Relaxed structures from a DFT study of Ag on Y's site in YF3 (Pnma)

They can include metastable forms and reference structures, such as a clean host or a free molecule. Learned potentials proposed many of the starting structures, and made any amorphous part.

A periodic cell (AgF72Y23, charge +1, atomic moments summing to 1 μB), relaxed in r2SCAN:
96
Lattice="6.3732 -6.8609 4.3766 -6.3732 -6.8609 -4.3766 6.3732 0 -8.7532" pbc="T T T"
F 2.213 -6.483 -11.448
Y 2.344 -8.572 -10.662
F 1.055 -7.303 -9.258
F 3.027 -5.165 -9.125
Y 5.54 -8.485 -9.017
Y 5.548 -1.693 -9
Y 0.822 -5.166 -8.45
F 3.351 -8.573 -8.373
F 5.298 -3.85 -8.258
F 5.601 -10.84 -8.237
F -1.07 -6.464 -8.18
F 5.326 -6.39 -8.238
F 8.308 -10.891 -7.192
F 2.147 -10.744 -7.066
F 2.135 -6.431 -7.072
F 8.506 -6.394 -7.079
F 2.117 -3.858 -7.096
F 8.533 -3.856 -7.066
F 6.541 -8.532 -6.975
Y 4.057 -12.067 -6.852
F 0.131 -8.576 -6.942
F 6.505 -1.757 -6.917
Y 4.019 -5.13 -6.823
Y 2.352 -8.58 -6.323
Y 8.729 -8.505 -6.271
Y 2.327 -1.729 -6.298
F 4.312 -9.863 -6.161
F -0.174 -5.14 -6.184
F 6.241 -5.122 -6.19
F 4.255 -7.293 -6.064
F 6.095 -12.048 -5.991
F -2.182 -7.262 -6.004
F 4.226 -3 -6.047
F 4.199 -0.451 -6.002
F 7.449 -9.881 -4.978
F 1.061 -9.846 -4.919
F -5.289 -7.358 -4.887
F 1.049 -7.288 -4.898
F 7.43 -7.274 -4.901
F 1.001 -3.006 -4.899
F 7.448 -3 -4.872
F 3.098 -11.977 -4.761
F -3.529 -5.233 -4.828
F 3.027 -5.124 -4.771
Y -0.839 -8.57 -4.656
Y 5.553 -8.577 -4.686
F 9.464 -5.133 -4.738
Y 5.534 -1.722 -4.658
Y 0.888 -12.01 -4.219
F 3.345 -8.609 -4.064
Y 0.807 -5.136 -4.116
Y 7.212 -5.132 -4.098
F 9.681 -8.556 -3.998
F 3.314 -1.742 -3.982
F -2.997 -8.628 -3.944
F -1.1 -6.418 -3.857
F 5.308 -6.427 -3.86
F -1.147 -3.897 -3.858
F 5.314 -3.861 -3.86
F 5.314 -10.69 -3.839
F 11.666 -6.49 -3.808
F -0.96 -10.742 -3.742
F 2.118 -13.299 -2.783
F 2.151 -6.407 -2.753
F 2.083 -10.726 -2.717
F 8.488 -6.423 -2.695
F 2.116 -3.862 -2.712
F 6.509 -8.594 -2.617
F 0.15 -8.533 -2.587
F 0.091 -1.766 -2.554
Y 4.01 -12.005 -2.541
Y 4.013 -5.122 -2.481
Y -2.35 -5.198 -2.388
Y 2.379 -8.514 -2.032
Y 2.338 -1.715 -1.923
F -0.143 -5.143 -1.811
F 6.219 -5.133 -1.826
F -2.283 -3.04 -1.681
F 0.002 -12.106 -1.626
F -2.076 -9.892 -1.572
F 4.177 -9.869 -1.647
F -2.092 -7.31 -1.649
F 4.247 -7.272 -1.632
F 4.245 -3.005 -1.638
F 7.389 -7.315 -0.555
F 1.077 -7.23 -0.566
F 1.125 -9.646 -0.534
F 1.071 -3.004 -0.515
F 3.084 -5.131 -0.361
Y 5.503 -8.59 -0.244
Ag 0.963 -11.716 0.049
Y 0.844 -5.101 0.28
F 3.334 -8.562 0.441
F 5.394 -6.396 0.627
Y 4.009 -5.129 1.923
F 4.245 -7.272 2.727

A periodic cell (AgF72Y23, charge +3, atomic moments summing to 1 μB), relaxed in r2SCAN:
96
Lattice="6.3732 -6.8609 4.3766 -6.3732 -6.8609 -4.3766 6.3732 0 -8.7532" pbc="T T T"
F 1.982 -6.086 -11.622
Y 2.3 -8.6 -10.73
F 1.102 -7.211 -9.365
F 2.96 -5.128 -9.287
Y 5.482 -1.795 -9.059
Y 5.427 -8.574 -9.022
F 5.013 -10.624 -8.399
F 3.257 -8.528 -8.408
F 5.501 -13.179 -8.268
F -0.995 -6.37 -8.32
F 5.296 -6.407 -8.295
Y 0.97 -5.109 -8.274
F 5.291 -3.899 -8.331
F 2.078 -10.682 -7.129
F 8.532 -6.394 -7.123
F 8.487 -3.856 -7.143
F 2.266 -3.834 -7.058
Y 3.905 -11.936 -7.016
F 6.546 -8.603 -6.998
F 0.191 -8.518 -6.986
F 2.246 -6.404 -7.047
F 6.516 -1.668 -7.038
F 6.594 -11.246 -6.779
Y 4.134 -5.14 -6.747
Y 2.382 -8.563 -6.286
Y 8.698 -8.432 -6.278
Y 2.392 -1.675 -6.289
F -0.086 -5.171 -6.18
F 6.295 -5.137 -6.237
F 4.282 -0.358 -6.157
F -2.07 -7.259 -6.1
F 4.323 -7.329 -6.064
F 4.332 -2.946 -6.087
F 4.245 -9.899 -6.014
F 5.957 -12.214 -5.781
F 7.519 -9.88 -4.953
F 7.411 -2.985 -4.962
F 1.092 -9.839 -4.89
F 1.096 -7.304 -4.87
F 7.391 -7.264 -4.919
F 1.095 -2.986 -4.898
F 3.093 -11.98 -4.762
F 9.347 -5.2 -4.813
F 3.09 -5.151 -4.741
F -3.174 -5.089 -4.715
Y 5.584 -1.686 -4.686
Y -0.806 -8.569 -4.628
Y 5.559 -8.587 -4.619
Y 0.907 -11.993 -4.178
Y 0.901 -5.145 -4.115
Y 7.155 -5.125 -4.124
F 3.369 -8.569 -3.966
F -3.072 -8.465 -4.049
F 9.708 -8.507 -4.02
F 3.386 -1.659 -4.045
F 5.304 -6.423 -3.851
F 5.307 -3.834 -3.866
F -0.971 -10.739 -3.804
F 5.421 -10.698 -3.806
F -0.993 -6.45 -3.823
F -1.009 -3.873 -3.836
F 2.153 -6.421 -2.665
F 8.455 -6.391 -2.711
F 2.186 -3.86 -2.721
F 2.129 -13.245 -2.626
F 2.128 -10.709 -2.595
F 6.568 -8.561 -2.567
Y 4.066 -11.969 -2.532
F 0.128 -1.733 -2.527
F 0.177 -8.707 -2.423
Y -2.213 -5.165 -2.426
Y 4.06 -5.144 -2.44
Y 2.428 -1.749 -2.001
Y 2.421 -8.541 -1.929
F -2.186 -9.792 -1.8
F -0.075 -5.155 -1.819
F 6.248 -5.131 -1.809
F -2.344 -3.03 -1.752
F 0.004 -11.897 -1.73
F 4.295 -9.854 -1.662
F -2.253 -7.266 -1.721
F 4.28 -7.276 -1.594
F 4.294 -2.987 -1.634
F 1.069 -2.966 -0.552
F 1.058 -7.428 -0.471
F 7.474 -7.295 -0.485
F 1.08 -0.5 -0.533
F 3.092 -5.134 -0.369
Y 5.573 -8.57 -0.249
Ag 1.067 -12.337 -0.149
Y 0.867 -5.165 0.232
F 1.203 -10.436 0.259
F 3.261 -8.669 0.378
F 5.404 -6.4 0.619
Y 4.006 -5.099 1.89
F 4.274 -7.263 2.725

A periodic cell (AgF72Y23, charge +3, net moment 1 μB), relaxed in HSE06:
96
Lattice="6.3732 -6.8609 4.3766 -6.3732 -6.8609 -4.3766 6.3732 0 -8.7532" pbc="T T T"
F 1.969 -5.908 -11.684
Y 2.303 -8.64 -10.692
F 1.084 -7.205 -9.402
F 2.933 -5.129 -9.294
Y 5.428 -8.572 -8.996
Y 5.508 -1.799 -9.046
F 3.258 -8.542 -8.391
F 5.558 -13.085 -8.291
F 5.014 -10.598 -8.338
F -0.97 -6.393 -8.253
F 5.298 -6.41 -8.273
F 5.296 -3.902 -8.306
Y 0.963 -5.128 -8.245
F 2.06 -10.687 -7.134
F 8.539 -6.398 -7.114
F 8.487 -3.876 -7.128
F 6.553 -1.658 -7.071
Y 3.868 -11.944 -7.026
F 6.583 -8.635 -6.983
F 0.21 -8.529 -7
F 2.248 -6.411 -7.043
F 2.272 -3.851 -7.039
F 6.664 -11.086 -6.685
Y 4.13 -5.143 -6.721
Y 2.373 -8.569 -6.272
Y 2.386 -1.676 -6.282
Y 8.716 -8.411 -6.234
F -0.088 -5.146 -6.173
F 6.282 -5.142 -6.22
F -2.095 -7.295 -6.065
F 4.329 -2.933 -6.06
F 4.296 -0.328 -6.14
F 6.12 -12.157 -5.997
F 4.221 -9.905 -6.008
F 4.318 -7.337 -6.048
F 7.369 -2.982 -4.965
F 1.06 -9.838 -4.903
F 7.551 -9.83 -4.881
F -5.259 -7.314 -4.9
F 1.063 -7.309 -4.876
F 7.376 -7.248 -4.921
F 1.078 -2.987 -4.89
F 3.073 -12 -4.804
F 9.342 -5.179 -4.803
F -3.192 -5.129 -4.823
F 3.074 -5.164 -4.738
Y -0.827 -8.577 -4.602
Y 5.553 -8.585 -4.608
Y 5.564 -1.666 -4.644
Y 0.9 -12.003 -4.208
Y 0.895 -5.153 -4.117
Y 7.134 -5.12 -4.111
F 3.368 -8.565 -3.958
F -3.076 -8.488 -3.996
F 9.745 -8.497 -3.992
F 3.368 -1.663 -4.038
F 5.428 -10.732 -3.867
F -0.983 -10.748 -3.799
F -1.002 -6.451 -3.797
F 5.299 -6.421 -3.84
F -1.005 -3.882 -3.799
F 5.29 -3.843 -3.85
F 2.149 -13.276 -2.696
F 2.155 -10.719 -2.683
F 2.149 -6.439 -2.671
F 8.446 -6.401 -2.729
F 2.182 -3.872 -2.724
Y 4.068 -11.995 -2.574
F 6.579 -8.584 -2.588
F 0.13 -1.72 -2.511
F 0.167 -8.711 -2.412
Y -2.196 -5.168 -2.389
Y 4.046 -5.161 -2.43
Y 2.425 -1.764 -1.997
Y 2.411 -8.57 -1.925
F 0.038 -11.941 -1.781
F -2.182 -9.821 -1.756
F -0.076 -5.175 -1.789
F 6.224 -5.136 -1.81
F 4.291 -9.867 -1.665
F -2.281 -7.27 -1.706
F -2.344 -3.032 -1.724
F 4.263 -7.301 -1.59
F 4.271 -2.996 -1.614
F 1.067 -2.979 -0.55
F 1.057 -7.448 -0.466
F 7.439 -7.305 -0.517
F 3.073 -5.147 -0.363
Ag 1.089 -12.293 -0.223
Y 5.558 -8.586 -0.239
F 1.22 -10.402 -0.031
Y 0.863 -5.175 0.249
F 3.287 -8.669 0.425
F 5.39 -6.404 0.612
Y 4.002 -5.108 1.875
F 4.284 -7.246 2.761

A periodic cell (AgF72Y23, charge +2, net moment 2 μB), relaxed in HSE06:
96
Lattice="6.3732 -6.8609 4.3766 -6.3732 -6.8609 -4.3766 6.3732 0 -8.7532" pbc="T T T"
F 2.255 -6.469 -11.463
Y 2.34 -8.554 -10.677
F 1.058 -7.279 -9.265
F 3.031 -5.173 -9.11
Y 5.528 -8.468 -8.999
Y 5.593 -1.785 -9.006
F 3.351 -8.561 -8.355
Y 0.866 -5.177 -8.398
F -1.064 -6.42 -8.256
F 5.693 -10.821 -8.25
F 5.353 -6.395 -8.229
F 5.335 -3.884 -8.239
F 5.471 -13.234 -7.95
F 8.326 -10.906 -7.222
F 2.057 -10.71 -7.078
F 2.141 -6.415 -7.056
F 2.128 -3.868 -7.098
F 8.533 -3.867 -7.054
F 0.123 -8.538 -6.962
F 6.579 -8.543 -6.976
F 8.557 -6.397 -7.048
F 6.5 -1.739 -6.932
Y 3.867 -12.018 -6.845
Y 4.04 -5.13 -6.795
F 6.064 -12.338 -6.303
Y 2.324 -8.557 -6.33
Y 2.298 -1.736 -6.293
F 4.293 -9.894 -6.206
Y 8.769 -8.482 -6.205
F -0.18 -5.136 -6.22
F 6.241 -5.142 -6.186
F 4.257 -7.309 -6.073
F 4.221 -2.985 -6.052
F -2.184 -7.235 -6.018
F 4.121 -0.419 -6.019
F 7.445 -9.948 -5.029
F 1.034 -9.831 -4.921
F 1.044 -7.288 -4.89
F 7.419 -7.28 -4.897
F -3.563 -5.219 -4.874
F 0.973 -3.006 -4.917
F 7.414 -2.984 -4.895
F 3.037 -11.951 -4.788
F 3.014 -5.122 -4.785
Y 5.568 -8.586 -4.714
F 9.484 -5.124 -4.672
Y 5.51 -1.706 -4.665
Y -0.855 -8.558 -4.649
Y 0.841 -12.012 -4.214
F 3.365 -8.626 -4.102
Y 0.808 -5.124 -4.126
Y 7.151 -5.12 -4.123
F 5.327 -10.757 -3.956
F 9.702 -8.546 -3.975
F 3.317 -1.729 -3.977
F -2.995 -8.62 -3.937
F 5.294 -6.427 -3.856
F 5.297 -3.852 -3.861
F -1.082 -6.418 -3.841
F -1.151 -3.916 -3.847
F -0.972 -10.74 -3.723
F 2.12 -13.285 -2.813
F 2.148 -6.394 -2.764
F 2.085 -10.719 -2.743
F 6.516 -8.632 -2.674
F 8.408 -6.403 -2.703
F 2.118 -3.853 -2.728
Y 4.007 -12.002 -2.583
F 0.153 -8.566 -2.562
Y 4.001 -5.105 -2.469
F 0.089 -1.795 -2.545
Y -2.307 -5.216 -2.348
Y 2.375 -8.504 -2.13
Y 2.331 -1.694 -1.925
F -0.124 -5.162 -1.784
F 6.17 -5.124 -1.803
F 4.164 -9.866 -1.667
F 0.055 -12.053 -1.582
F -2.084 -7.323 -1.63
F 4.212 -7.289 -1.618
F -2.258 -3.042 -1.632
F 4.232 -2.983 -1.631
F -2.084 -9.897 -1.535
F 1.107 -7.303 -0.553
F 7.342 -7.32 -0.57
F 1.207 -9.668 -0.512
F 1.089 -3.033 -0.509
F 1.022 -0.498 -0.527
F 3.077 -5.136 -0.359
Y 5.479 -8.597 -0.221
Ag 1.022 -11.621 0.013
Y 0.88 -5.141 0.274
F 3.392 -8.566 0.56
F 5.381 -6.399 0.681
Y 4.01 -5.107 1.931
F 4.319 -7.193 2.906

A periodic cell (AgF72Y23, charge +1, net moment 1 μB), relaxed in HSE06:
96
Lattice="6.3732 -6.8609 4.3766 -6.3732 -6.8609 -4.3766 6.3732 0 -8.7532" pbc="T T T"
F 2.249 -6.476 -11.442
Y 2.336 -8.557 -10.678
F 1.049 -7.312 -9.26
F 3.025 -5.165 -9.123
Y 5.527 -8.474 -9.005
Y 5.553 -1.666 -8.985
Y 0.821 -5.165 -8.469
F 3.362 -8.562 -8.365
F 5.305 -3.85 -8.254
F 5.642 -10.87 -8.232
F -1.065 -6.463 -8.18
F 5.335 -6.386 -8.235
F 8.283 -10.92 -7.214
F 2.152 -10.746 -7.077
F 2.14 -6.427 -7.079
F 8.509 -6.384 -7.091
F 2.117 -3.861 -7.103
F 8.535 -3.852 -7.079
F 6.558 -8.547 -6.999
F 0.135 -8.576 -6.947
F 6.51 -1.754 -6.917
Y 4.068 -12.086 -6.846
Y 4.019 -5.125 -6.816
Y 2.349 -8.579 -6.333
Y 8.732 -8.486 -6.258
Y 2.315 -1.733 -6.304
F 4.307 -9.857 -6.162
F -0.192 -5.144 -6.173
F 6.233 -5.118 -6.186
F 4.252 -7.294 -6.06
F 6.081 -12.048 -5.974
F -2.193 -7.255 -5.99
F 4.215 -2.999 -6.039
F 4.187 -0.465 -5.997
F 7.446 -9.867 -4.986
F 1.058 -9.842 -4.931
F -5.298 -7.342 -4.89
F 1.044 -7.292 -4.896
F 7.416 -7.268 -4.914
F -3.593 -5.221 -4.853
F 0.983 -3.005 -4.905
F 7.443 -2.995 -4.882
F 3.098 -11.979 -4.772
F 3.017 -5.123 -4.776
F 9.452 -5.133 -4.755
Y -0.836 -8.568 -4.652
Y 5.555 -8.576 -4.687
Y 5.527 -1.725 -4.649
Y 0.895 -12.011 -4.244
F 3.354 -8.6 -4.058
Y 0.808 -5.135 -4.127
Y 7.216 -5.128 -4.105
F 9.686 -8.55 -3.995
F 3.319 -1.743 -3.967
F -2.975 -8.632 -3.929
F 5.311 -6.42 -3.853
F 5.321 -3.86 -3.855
F 5.321 -10.689 -3.831
F 11.663 -6.484 -3.806
F -1.088 -6.421 -3.837
F -1.145 -3.905 -3.843
F -0.946 -10.748 -3.731
F 2.126 -13.288 -2.805
F 2.154 -6.404 -2.754
F 2.096 -10.721 -2.741
F 8.49 -6.424 -2.706
F 2.117 -3.863 -2.716
Y 4.017 -12.008 -2.561
F 0.167 -8.562 -2.574
F 6.51 -8.591 -2.627
F 0.1 -1.759 -2.56
Y 4.012 -5.112 -2.485
Y -2.33 -5.203 -2.359
Y 2.385 -8.509 -2.056
Y 2.329 -1.7 -1.92
F -0.137 -5.155 -1.797
F 6.205 -5.128 -1.822
F -2.301 -3.039 -1.677
F 0.038 -12.085 -1.584
F -2.073 -9.896 -1.553
F 4.166 -9.868 -1.639
F -2.083 -7.317 -1.635
F 4.236 -7.276 -1.624
F 4.239 -2.997 -1.628
F 1.075 -7.288 -0.557
F 7.377 -7.321 -0.565
F 1.137 -9.73 -0.533
F 1.062 -2.997 -0.514
F 3.071 -5.132 -0.369
Y 5.495 -8.59 -0.231
Ag 0.966 -11.69 0.045
Y 0.843 -5.1 0.273
F 3.327 -8.578 0.451
F 5.405 -6.386 0.636
Y 3.999 -5.12 1.914
F 4.241 -7.265 2.721

A periodic cell (AgF72Y23, net moment 2 μB), relaxed in HSE06:
96
Lattice="6.3732 -6.8609 4.3766 -6.3732 -6.8609 -4.3766 6.3732 0 -8.7532" pbc="T T T"
F 2.221 -6.478 -11.425
Y 2.34 -8.553 -10.686
F 1.056 -7.319 -9.252
F 3.046 -5.155 -9.117
Y 5.521 -8.558 -9.009
Y 5.521 -1.654 -8.993
Y 0.838 -5.161 -8.488
F 5.487 -10.833 -8.276
F 3.361 -8.584 -8.347
F -1.044 -6.456 -8.17
F 5.336 -6.418 -8.211
F 5.316 -3.854 -8.222
F 8.439 -10.825 -7.169
F 2.162 -10.738 -7.092
F 2.141 -6.433 -7.08
F 8.493 -6.419 -7.12
F 2.125 -3.866 -7.091
F 8.511 -3.86 -7.111
F 6.527 -8.575 -6.979
Y 4.092 -12.049 -6.854
F 0.148 -8.589 -6.938
F 6.503 -1.731 -6.923
Y 4.019 -5.139 -6.825
Y 2.359 -8.583 -6.308
Y 8.715 -8.578 -6.313
Y 2.336 -1.721 -6.301
F -0.171 -5.143 -6.153
F 6.223 -5.133 -6.17
F 4.276 -9.848 -6.086
F 6.097 -12.04 -5.984
F -2.153 -7.278 -6.009
F 4.242 -7.29 -6.029
F 4.219 -3.003 -6.019
F 4.199 -0.46 -5.98
F 1.06 -9.855 -4.914
F 7.432 -9.863 -4.942
F 1.048 -7.298 -4.895
F 7.425 -7.296 -4.929
F -5.335 -7.203 -4.863
F 1.02 -2.993 -4.901
F 7.434 -2.998 -4.899
F 3.069 -11.99 -4.761
F -3.387 -5.177 -4.817
F 3.027 -5.13 -4.757
F 9.402 -5.133 -4.801
Y 5.55 -8.577 -4.664
Y -0.836 -8.573 -4.645
Y 5.535 -1.722 -4.64
Y 0.866 -12.008 -4.162
Y 0.815 -5.134 -4.102
Y 7.227 -5.142 -4.107
F -3.021 -8.596 -3.979
F 3.347 -8.586 -4.009
F 9.687 -8.586 -3.981
F 3.33 -1.734 -3.945
F -1.02 -10.736 -3.813
F 5.334 -10.698 -3.813
F 11.584 -6.496 -3.828
F -1.063 -6.427 -3.831
F 5.33 -6.421 -3.844
F -1.091 -3.874 -3.835
F 5.33 -3.864 -3.842
F 2.14 -13.281 -2.75
F 2.128 -10.717 -2.723
F 2.144 -6.413 -2.731
F 8.515 -6.429 -2.725
F 2.12 -3.853 -2.702
F 0.169 -8.6 -2.578
F 6.52 -8.572 -2.595
F 0.14 -1.694 -2.563
Y 4.03 -12.004 -2.52
Y 4.02 -5.122 -2.472
Y -2.381 -5.184 -2.42
Y 2.378 -8.534 -1.979
Y 2.337 -1.682 -1.892
F -0.076 -12.025 -1.791
F -0.151 -5.14 -1.792
F 6.222 -5.136 -1.802
F 4.242 -7.28 -1.65
F -2.205 -3.01 -1.659
F -2.13 -9.875 -1.627
F 4.214 -9.853 -1.649
F -2.088 -7.321 -1.63
F 4.234 -2.992 -1.644
F 1.045 -7.308 -0.554
F 1.111 -9.816 -0.522
F 7.411 -7.3 -0.544
F 1.04 -2.946 -0.512
F 3.038 -5.138 -0.396
Y 5.522 -8.577 -0.248
Ag 0.976 -11.787 -0.04
Y 0.826 -5.122 0.257
F 3.326 -8.575 0.391
F 5.344 -6.408 0.555
Y 3.993 -5.144 1.908
F 4.207 -7.295 2.692

A periodic cell (AgF72Y23, charge -1, net moment 1 μB), relaxed in HSE06:
96
Lattice="6.3732 -6.8609 4.3766 -6.3732 -6.8609 -4.3766 6.3732 0 -8.7532" pbc="T T T"
F 2.193 -6.447 -11.442
Y 2.329 -8.533 -10.696
F 1.041 -7.299 -9.265
F 3.05 -5.141 -9.11
Y 5.505 -8.631 -8.997
Y 5.503 -1.651 -8.996
Y 0.833 -5.14 -8.503
F 3.31 -8.553 -8.357
F 5.196 -10.672 -8.234
F -1.037 -6.446 -8.157
F 5.314 -6.432 -8.199
F 5.315 -3.85 -8.199
F 2.154 -10.724 -7.112
F 8.566 -10.696 -7.065
F 2.128 -6.422 -7.084
F 8.466 -6.432 -7.139
F 2.127 -3.86 -7.084
F 8.467 -3.85 -7.138
Y 4.095 -12.004 -6.865
F 0.145 -8.593 -6.941
F 6.49 -8.569 -6.934
F 6.49 -1.712 -6.933
Y 4.015 -5.139 -6.836
Y 2.344 -8.584 -6.302
Y 8.704 -8.61 -6.318
Y 2.348 -1.698 -6.302
F 6.203 -5.141 -6.16
F -0.145 -5.141 -6.135
F 6.089 -12.002 -5.986
F 4.212 -9.832 -5.986
F -2.132 -7.304 -6.017
F 4.213 -7.285 -6.013
F 4.214 -2.997 -6.012
F 4.213 -0.45 -5.986
F 1.061 -9.864 -4.904
F 7.414 -9.843 -4.889
F 1.062 -7.304 -4.904
F 7.415 -7.295 -4.914
F -5.325 -7.247 -4.864
F 9.34 -5.141 -4.856
F 1.062 -2.977 -4.905
F 7.416 -2.986 -4.915
F 3.035 -5.141 -4.75
F 3.037 -12.001 -4.748
F -3.096 -5.14 -4.735
Y -0.832 -8.576 -4.643
Y 5.535 -8.572 -4.641
Y 5.533 -1.71 -4.642
Y 0.839 -12.002 -4.118
Y 0.83 -5.14 -4.089
Y 7.223 -5.14 -4.114
F -3.046 -8.583 -4.011
F 9.682 -8.589 -3.981
F -1.074 -10.722 -3.898
F 3.335 -8.566 -3.949
F 11.57 -6.47 -3.859
F 3.334 -1.715 -3.948
F 5.335 -10.696 -3.78
F -1.001 -6.452 -3.806
F 5.324 -6.42 -3.841
F 5.324 -3.862 -3.841
F -1.001 -3.83 -3.807
F 2.136 -13.27 -2.686
F 2.136 -10.733 -2.686
F 2.13 -6.423 -2.706
F 8.526 -6.418 -2.735
F 2.13 -3.859 -2.706
F 0.168 -8.633 -2.584
F 6.519 -8.549 -2.564
F 0.168 -1.648 -2.584
Y 4.045 -12.002 -2.451
Y -2.399 -5.14 -2.481
Y 4.025 -5.14 -2.465
F -0.213 -12.001 -1.94
Y 2.349 -8.58 -1.9
Y 2.349 -1.702 -1.901
F -0.152 -5.141 -1.784
F 6.23 -5.141 -1.806
F -2.179 -9.847 -1.705
F 4.23 -7.286 -1.667
F 4.231 -2.996 -1.666
F 4.241 -9.838 -1.641
F -2.108 -7.313 -1.639
F -2.108 -2.969 -1.64
F 1.048 -9.895 -0.488
F 1.015 -7.328 -0.541
F 7.434 -7.279 -0.528
F 1.015 -2.953 -0.541
F 3.013 -5.141 -0.404
Y 5.541 -8.568 -0.264
Ag 0.994 -12.002 -0.169
Y 0.795 -5.14 0.257
F 3.327 -8.559 0.366
F 5.299 -6.42 0.478
Y 3.97 -5.141 1.883
F 4.194 -7.296 2.671

A periodic cell (AgF72Y23, charge -2), relaxed in HSE06:
96
Lattice="6.3732 -6.8609 4.3766 -6.3732 -6.8609 -4.3766 6.3732 0 -8.7532" pbc="T T T"
F 2.231 -6.491 -11.39
Y 2.356 -8.545 -10.674
F 1.024 -7.299 -9.256
F 3.046 -5.141 -9.102
Y 5.534 -8.614 -9
Y 5.534 -1.669 -9.001
Y 0.819 -5.14 -8.481
F 3.292 -8.542 -8.367
F 5.127 -10.626 -8.202
F 5.316 -6.427 -8.187
F 5.315 -3.855 -8.187
F -1.054 -6.447 -8.146
F 2.153 -10.72 -7.119
F 2.126 -6.424 -7.088
F 8.485 -6.434 -7.129
F 2.127 -3.858 -7.088
F 8.485 -3.849 -7.129
F 8.603 -10.653 -7.012
F 0.147 -8.598 -6.95
F 6.494 -8.551 -6.912
F 6.495 -1.731 -6.913
Y 4.077 -12 -6.848
Y 4.008 -5.141 -6.849
Y 2.349 -8.583 -6.298
Y 8.729 -8.601 -6.298
Y 2.349 -1.699 -6.299
F 6.204 -5.141 -6.154
F -0.134 -5.141 -6.147
F 6.073 -12.001 -5.968
F 4.204 -9.831 -5.97
F -2.134 -7.319 -6.019
F 4.216 -7.285 -6.022
F 4.215 -2.996 -6.021
F 4.205 -0.451 -5.973
F 1.058 -9.868 -4.917
F 7.398 -9.843 -4.877
F 1.067 -7.301 -4.929
F 7.415 -7.289 -4.904
F 9.331 -5.142 -4.86
F 1.068 -2.982 -4.93
F 7.414 -2.992 -4.904
F 3.014 -12.002 -4.768
F 3.037 -5.141 -4.776
Y -0.833 -8.578 -4.654
F -3.024 -5.141 -4.718
Y 5.529 -8.574 -4.643
Y 5.529 -1.708 -4.643
Y 0.82 -12.001 -4.063
Y 0.833 -5.141 -4.096
Y 7.216 -5.14 -4.109
F -3.022 -8.606 -3.994
F 3.328 -8.556 -3.968
F 9.665 -8.599 -3.991
F 3.329 -1.724 -3.968
F -1.102 -10.71 -3.944
F 5.32 -10.696 -3.769
F -0.982 -6.456 -3.82
F 11.501 -6.515 -3.827
F 5.319 -6.419 -3.849
F 5.318 -3.863 -3.849
F -0.981 -3.826 -3.821
F 2.154 -13.287 -2.703
F 2.153 -10.716 -2.702
F 2.141 -6.414 -2.736
F 8.526 -6.422 -2.742
F 2.142 -3.867 -2.736
F 0.175 -8.597 -2.643
F 6.519 -8.544 -2.572
F 0.176 -1.684 -2.646
Y -2.396 -5.139 -2.512
Y 4.028 -5.141 -2.456
Y 4.017 -12.001 -2.409
F -0.212 -12.003 -2.035
Y 2.329 -8.571 -1.897
Y 2.329 -1.71 -1.897
F -0.165 -5.141 -1.797
F 6.236 -5.141 -1.817
F -2.152 -9.847 -1.7
F 4.227 -7.288 -1.691
F 4.228 -2.994 -1.691
F 4.239 -9.823 -1.643
F -2.072 -7.315 -1.636
F -2.071 -2.966 -1.637
F 1.016 -7.23 -0.574
F 1.016 -3.051 -0.574
F 1.047 -9.691 -0.522
F 7.431 -7.274 -0.54
F 1.046 -0.589 -0.524
F 3.013 -5.141 -0.418
Y 5.539 -8.566 -0.279
Ag 0.857 -12.001 0.179
Y 0.806 -5.14 0.259
F 3.351 -8.537 0.383
F 5.271 -6.433 0.432
Y 4.016 -5.139 1.887
F 4.221 -7.295 2.677
